Relaxed structures: TaNbN

Films of TaNbN with (11-20) faces were cut to different thicknesses. Each has the bulk's composition, and bare surfaces. The in-plane lattice was held at the bulk's, and all atoms relaxed.

The (11-20) surface of TaNbN (P3m1), 4.7 Å film, relaxed in PBEsol (VASP):
9
Lattice="4.7994 0 0 0 5.37 0 0 0 16.1007" pbc="T T F"
N 0.023 2.696 6.556
Nb 3.66 1.019 6.676
Ta 1.145 4.354 6.674
Ta 1.264 1.767 8.05
Nb 3.484 3.59 8.05
N 4.792 5.355 8.05
Nb 3.66 1.019 9.425
Ta 1.145 4.354 9.427
N 0.023 2.696 9.545

The (11-20) surface of TaNbN (P3m1), 7.8 Å film, relaxed in PBEsol (VASP):
15
Lattice="4.7994 0 0 0 5.37 0 0 0 19.2014" pbc="T T F"
N 0.03 2.702 6.51
Nb 3.63 1.047 6.661
Ta 1.187 4.336 6.679
Ta 1.23 1.749 8.013
Nb 3.536 3.607 8.02
N 4.795 5.364 8.026
Nb 3.614 0.906 9.601
N 0.004 2.679 9.601
Ta 1.162 4.449 9.601
Ta 1.23 1.749 11.188
Nb 3.536 3.607 11.182
N 4.795 5.364 11.176
Nb 3.63 1.047 12.54
Ta 1.187 4.336 12.522
N 0.03 2.702 12.692
